Relaxed structures: YSc3In4N8

The amount of O in YSc3In4N8 was varied, by putting it in place of one N atom (site 2 of 8) in cells of 48 and 16 atoms. In each cell the atoms and the lattice relaxed.

YSc3In4N8 (R3m), relaxed in PBEsol:
{"group": "R3m", "cell": {"a": 3.266, "c": 63.559}, "sites": [["In", "3a", 0, 0, 0.002], ["In", "3a", 0, 0, 0.2505], ["In", "3a", 0, 0, 0.6262], ["In", "3a", 0, 0, 0.8747], ["N", "3a", 0, 0, 0.0627], ["N", "3a", 0, 0, 0.187], ["N", "3a", 0, 0, 0.3142], ["N", "3a", 0, 0, 0.436], ["N", "3a", 0, 0, 0.5627], ["N", "3a", 0, 0, 0.6901], ["N", "3a", 0, 0, 0.8093], ["N", "3a", 0, 0, 0.9385], ["Sc", "3a", 0, 0, 0.1225], ["Sc", "3a", 0, 0, 0.3758], ["Sc", "3a", 0, 0, 0.7492], ["Y", "3a", 0, 0, 0.4985]]}

YSc3In4N8 (R3m), relaxed in r2SCAN+D3(BJ)+SOC:
{"group": "R3m", "cell": {"a": 3.267, "c": 63.632}, "sites": [["In", "3a", 0, 0, 0.1249], ["In", "3a", 0, 0, 0.3739], ["In", "3a", 0, 0, 0.7494], ["In", "3a", 0, 0, 0.9983], ["N", "3a", 0, 0, 0.0615], ["N", "3a", 0, 0, 0.1905], ["N", "3a", 0, 0, 0.3103], ["N", "3a", 0, 0, 0.4371], ["N", "3a", 0, 0, 0.564], ["N", "3a", 0, 0, 0.686], ["N", "3a", 0, 0, 0.8126], ["N", "3a", 0, 0, 0.9375], ["Sc", "3a", 0, 0, 0.2509], ["Sc", "3a", 0, 0, 0.6244], ["Sc", "3a", 0, 0, 0.8774], ["Y", "3a", 0, 0, 0.5012]]}

YSc3In4N8 (R3m), relaxed in HSE06:
{"group": "R3m", "cell": {"a": 3.269, "c": 63.698}, "sites": [["In", "3a", 0, 0, 0.0016], ["In", "3a", 0, 0, 0.2506], ["In", "3a", 0, 0, 0.6261], ["In", "3a", 0, 0, 0.8751], ["N", "3a", 0, 0, 0.0625], ["N", "3a", 0, 0, 0.1875], ["N", "3a", 0, 0, 0.3139], ["N", "3a", 0, 0, 0.436], ["N", "3a", 0, 0, 0.563], ["N", "3a", 0, 0, 0.6896], ["N", "3a", 0, 0, 0.8096], ["N", "3a", 0, 0, 0.9384], ["Sc", "3a", 0, 0, 0.1227], ["Sc", "3a", 0, 0, 0.3755], ["Sc", "3a", 0, 0, 0.7491], ["Y", "3a", 0, 0, 0.4989]]}

O substituting for N (site 2 of 8) in YSc3In4N8 (R3m), 4.17% O, relaxed in r2SCAN:
48
Lattice="0 5.6783 -0.0001 4.9175 -2.8392 -0.0001 -1.6382 -0.9458 -21.3251" pbc="T T T"
N -0.02 -0.012 -20.048
N 3.279 0.025 -20.048
N 1.662 2.827 -20.048
In 3.279 -1.855 -18.779
In 1.608 0.928 -18.779
In 0.033 3.768 -18.779
N 1.64 -0.946 -17.389
N 0.001 1.893 -17.389
O 3.279 1.893 -17.391
In 0.033 0.019 -15.99
In 3.279 -0.037 -15.99
In 1.607 2.858 -15.99
N 3.279 -1.917 -14.729
N 1.661 0.959 -14.729
N -0.021 3.798 -14.729
In 1.639 -0.946 -13.284
In 0 1.893 -13.284
In 3.279 1.893 -13.299
N 0.002 0.001 -12.022
N 3.278 -0.002 -12.022
N 1.637 2.84 -12.022
Y 3.279 -1.893 -10.541
Y 1.64 0.947 -10.541
Y 0 3.786 -10.541
N 1.639 -0.946 -9.149
N 0 1.893 -9.149
N 3.278 1.893 -9.149
Sc 0.001 0 -7.832
Sc 3.279 0 -7.833
Sc 1.639 2.84 -7.833
N 3.279 -1.893 -6.561
N 1.639 0.946 -6.561
N 0 3.786 -6.561
Sc 1.64 -0.946 -5.3
Sc 0 1.893 -5.3
Sc 3.278 1.893 -5.3
N 0 0 -3.972
N 3.279 0 -3.973
N 1.639 2.839 -3.973
Sc 3.279 -1.893 -2.749
Sc 1.639 0.946 -2.749
Sc 0 3.786 -2.749
N 1.642 -0.948 -1.435
N 0 1.896 -1.435
N 3.276 1.892 -1.436
In 3.279 0 -0.159
In 1.64 2.839 -0.159
In 0 0 -0.143

O substituting for N (site 2 of 8) in YSc3In4N8 (R3m), 4.17% O, relaxed in PBEsol:
48
Lattice="0 5.654 -0.0001 4.8965 -2.827 -0.0001 -1.6313 -0.9418 -21.2245" pbc="T T T"
N -0.02 -0.012 -19.971
N 3.266 0.026 -19.97
N 1.655 2.815 -19.97
In 3.266 -1.848 -18.696
In 1.602 0.925 -18.696
In 0.033 3.752 -18.696
N 1.633 -0.942 -17.307
N 0.001 1.885 -17.307
O 3.265 1.885 -17.311
In 0.032 0.019 -15.908
In 3.265 -0.036 -15.908
In 1.601 2.845 -15.908
N 3.265 -1.91 -14.643
N 1.654 0.955 -14.643
N -0.022 3.782 -14.643
In 1.632 -0.942 -13.201
In 0 1.885 -13.201
In 3.264 1.885 -13.214
N 0.002 0.001 -11.937
N 3.264 -0.002 -11.937
N 1.63 2.828 -11.937
Y 3.265 -1.885 -10.477
Y 1.633 0.943 -10.477
Y 0 3.77 -10.477
N 1.632 -0.942 -9.093
N 0 1.885 -9.093
N 3.264 1.885 -9.092
Sc 0.001 0 -7.79
Sc 3.265 0 -7.79
Sc 1.632 2.827 -7.79
N 3.265 -1.885 -6.53
N 1.632 0.942 -6.53
N 0 3.77 -6.53
Sc 1.633 -0.942 -5.279
Sc 0 1.885 -5.279
Sc 3.264 1.885 -5.279
N 0 0 -3.967
N 3.265 0 -3.968
N 1.633 2.827 -3.968
Sc 3.265 -1.885 -2.751
Sc 1.632 0.942 -2.751
Sc 0 3.77 -2.751
N 1.635 -0.943 -1.459
N 0.001 1.888 -1.459
N 3.263 1.884 -1.459
In 0.001 0 -0.164
In 3.265 0.001 -0.177
In 1.633 2.827 -0.177

O substituting for N (site 2 of 8) in YSc3In4N8 (R3m), 4.17% O, relaxed in r2SCAN+D3(BJ)+SOC:
48
Lattice="0 5.6569 -0.0002 4.899 -2.8285 -0.0002 -1.632 -0.9422 -21.2429" pbc="T T T"
N -0.02 -0.011 -19.973
N 3.267 0.025 -19.973
N 1.655 2.817 -19.973
In 3.267 -1.849 -18.707
In 1.603 0.925 -18.707
In 0.033 3.754 -18.707
N 1.634 -0.942 -17.323
N 0.001 1.886 -17.323
O 3.267 1.886 -17.325
In 0.032 0.019 -15.93
In 3.267 -0.036 -15.93
In 1.602 2.847 -15.93
N 3.267 -1.91 -14.672
N 1.655 0.955 -14.672
N -0.021 3.784 -14.672
In 1.633 -0.943 -13.234
In 0 1.886 -13.234
In 3.266 1.886 -13.248
N 0.002 0.001 -11.976
N 3.266 -0.002 -11.976
N 1.631 2.83 -11.976
Y 3.266 -1.886 -10.5
Y 1.634 0.944 -10.5
Y 0 3.772 -10.5
N 1.633 -0.943 -9.111
N 0 1.886 -9.111
N 3.266 1.886 -9.111
Sc 0.001 0 -7.8
Sc 3.266 0 -7.801
Sc 1.633 2.829 -7.801
N 3.266 -1.886 -6.534
N 1.633 0.943 -6.534
N 0 3.771 -6.534
Sc 1.634 -0.943 -5.278
Sc 0 1.886 -5.278
Sc 3.266 1.886 -5.278
N 0 0 -3.957
N 3.266 0 -3.958
N 1.633 2.829 -3.958
Sc 3.267 -1.886 -2.739
Sc 1.633 0.943 -2.739
Sc 0 3.772 -2.739
N 1.636 -0.944 -1.431
N 0 1.888 -1.431
N 3.264 1.885 -1.431
In 3.266 0 -0.158
In 1.633 2.829 -0.158
In 0 0 -0.145

O substituting for N (site 2 of 8) in YSc3In4N8 (R3m), 12.5% O, relaxed in r2SCAN:
16
Lattice="1.6448 2.8489 0 -1.6448 2.8489 0 0 -1.8993 21.4369" pbc="T T T"
N 0 3.799 1.286
In 0 1.899 2.494
O 0 0 3.954
In 0 3.799 5.427
N 0 1.899 6.63
In 0 0 8.139
N 0 3.799 9.364
Y 0 1.899 10.886
N 0 0 12.25
Sc 0 3.799 13.577
N 0 1.899 14.844
Sc 0 0 16.091
N 0 3.799 17.439
Sc 0 1.899 18.626
N 0 0 19.986
In 0 3.799 21.221

O substituting for N (site 2 of 8) in YSc3In4N8 (R3m), 12.5% O, relaxed in PBEsol:
16
Lattice="1.6373 2.8359 0 -1.6373 2.8359 0 0 -1.8906 21.3387" pbc="T T T"
N 0 3.781 1.26
In 0 1.891 2.474
O 0 0 3.935
In 0 3.781 5.411
N 0 1.891 6.619
In 0 0 8.123
N 0 3.781 9.352
Y 0 1.891 10.851
N 0 0 12.209
Sc 0 3.781 13.52
N 0 1.891 14.776
Sc 0 0 16.013
N 0 3.781 17.344
Sc 0 1.891 18.527
N 0 0 19.861
In 0 3.781 21.103

O substituting for N (site 2 of 8) in YSc3In4N8 (R3m), 12.5% O, relaxed in r2SCAN+D3(BJ)+SOC:
16
Lattice="1.6386 2.8382 0 -1.6386 2.8382 0 0 -1.8921 21.3515" pbc="T T T"
N 0 3.784 1.281
In 0 1.892 2.484
O 0 0 3.937
In 0 3.784 5.404
N 0 1.892 6.601
In 0 0 8.107
N 0 3.784 9.324
Y 0 1.892 10.845
N 0 0 12.204
Sc 0 3.784 13.525
N 0 1.892 14.787
Sc 0 0 16.027
N 0 3.784 17.371
Sc 0 1.892 18.551
N 0 0 19.907
In 0 3.784 21.134

O substituting for N (site 2 of 8) in YSc3In4N8 (R3m), 12.5% O, relaxed in HSE06:
16
Lattice="1.6404 2.8413 0 -1.6404 2.8413 0 0 -1.8942 21.3976" pbc="T T T"
N 0 3.788 1.281
In 0 1.894 2.485
O 0 0 3.945
In 0 3.788 5.426
N 0 1.894 6.619
In 0 0 8.125
N 0 3.788 9.356
Y 0 1.894 10.86
N 0 0 12.231
Sc 0 3.788 13.545
N 0 1.894 14.818
Sc 0 0 16.06
N 0 3.788 17.404
Sc 0 1.894 18.598
N 0 0 19.941
In 0 3.788 21.186
